Relaxed structures: Mn4FeGe3

One point defect at a time was put into Mn4FeGe3: Fe-on-Ge antisite; Mn interstitial. The perfect cell has 32 atoms. Its lattice was held, and the atoms relaxed.

A neutral Fe-on-Ge antisite in Mn4FeGe3 (P-31m), 32-atom cell, spin-polarized, relaxed in r2SCAN:
32
Lattice="7.1967 0 0 -3.5983 6.2325 0 0 0 9.9047" pbc="T T T"
Mn 3.603 2.066 0.003
Mn 0.004 4.166 0.003
Mn 6.307 1.498 1.229
Mn 2.709 4.735 1.229
Mn 1.695 0 1.286
Ge 1.41 2.456 1.263
Ge 5.008 3.776 1.263
Ge 4.308 0 1.396
Fe 3.582 2.094 2.484
Fe -0.017 4.138 2.484
Fe 3.028 0 3.685
Mn 5.582 0 3.713
Mn 0.902 1.428 3.718
Ge 5.776 2.456 3.683
Ge 2.177 3.776 3.683
Mn -2.696 4.805 3.718
Mn 3.594 2.13 4.958
Mn -0.004 4.102 4.958
Ge 4.302 0 6.041
Mn 1.734 0 6.122
Mn 6.318 1.494 6.209
Ge 1.414 2.454 6.228
Ge 5.013 3.778 6.228
Mn 2.72 4.739 6.209
Fe 3.606 2.075 7.44
Fe 0.008 4.157 7.44
Ge 2.822 0 8.633
Mn 5.405 0 8.641
Ge 5.773 2.462 8.649
Ge 2.175 3.771 8.649
Mn 0.85 1.496 8.663
Mn 4.448 4.737 8.663

A neutral Fe-on-Ge antisite in Mn4FeGe3 (P-31m), 32-atom cell, spin-polarized, relaxed in PBEsol:
32
Lattice="7.0061 0 0 -3.503 6.0674 0 0 0 9.6562" pbc="T T T"
Mn 3.502 2.001 0.008
Mn -0.001 4.067 0.008
Mn 1.709 0 1.187
Mn 6.139 1.458 1.166
Ge 1.371 2.386 1.223
Ge 4.874 3.681 1.223
Mn 2.636 4.61 1.166
Ge 4.2 0 1.384
Fe 3.487 2.061 2.424
Fe -0.016 4.007 2.424
Fe 2.935 0 3.636
Mn 0.839 1.363 3.602
Ge 5.614 2.398 3.61
Ge 2.111 3.669 3.61
Mn -2.664 4.705 3.602
Mn 5.446 0 3.652
Mn 3.493 2.052 4.826
Mn -0.01 4.015 4.826
Ge 4.205 0 5.911
Mn 1.706 0 5.991
Ge 1.374 2.385 6.048
Ge 4.877 3.682 6.048
Mn 6.142 1.462 6.055
Mn 2.639 4.605 6.055
Fe 3.504 2.014 7.238
Fe 0.001 4.054 7.238
Ge 2.766 0 8.418
Ge -1.388 2.404 8.435
Ge 2.115 3.664 8.435
Mn 5.289 0 8.461
Mn 0.837 1.448 8.467
Mn -2.667 4.619 8.467

A neutral Mn interstitial in Mn4FeGe3 (P-31m), 32-atom cell, spin-polarized, relaxed in r2SCAN (doubtful: the result may have an error that comes from the set-up or the analysis):
{"group": "P31m", "cell": {"a": 7.197, "c": 9.905}, "sites": [["Fe", "2b", "1/3", "2/3", 0.2546], ["Fe", "2b", "1/3", "2/3", 0.7537], ["Ge", "3c", 0, 0.338, 0.8765], ["Ge", "3c", 0, 0.393, 0.3726], ["Ge", "3c", 0, 0.5995, 0.1307], ["Ge", "3c", 0, 0.5996, 0.6236], ["Mn", "1a", 0, 0, 0.8523], ["Mn", "2b", "1/3", "2/3", 0.0041], ["Mn", "2b", "1/3", "2/3", 0.5006], ["Mn", "3c", 0, 0.2306, 0.1272], ["Mn", "3c", 0, 0.2322, 0.6212], ["Mn", "3c", 0, 0.6628, 0.8724], ["Mn", "3c", 0, 0.758, 0.3741]]}

A neutral Mn interstitial in Mn4FeGe3 (P-31m), 32-atom cell, spin-polarized, relaxed in PBEsol (doubtful):
{"group": "P31m", "cell": {"a": 7.006, "c": 9.656}, "sites": [["Fe", "2b", "1/3", "2/3", 0.2502], ["Fe", "2b", "1/3", "2/3", 0.7513], ["Ge", "3c", 0, 0.3589, 0.8654], ["Ge", "3c", 0, 0.3912, 0.3731], ["Ge", "3c", 0, 0.5984, 0.1344], ["Ge", "3c", 0, 0.5984, 0.6275], ["Mn", "1a", 0, 0, 0.8689], ["Mn", "2b", "1/3", "2/3", 0.4993], ["Mn", "2b", "1/3", "2/3", 0.9975], ["Mn", "3c", 0, 0.2258, 0.114], ["Mn", "3c", 0, 0.2276, 0.6185], ["Mn", "3c", 0, 0.693, 0.8906], ["Mn", "3c", 0, 0.7536, 0.3792]]}
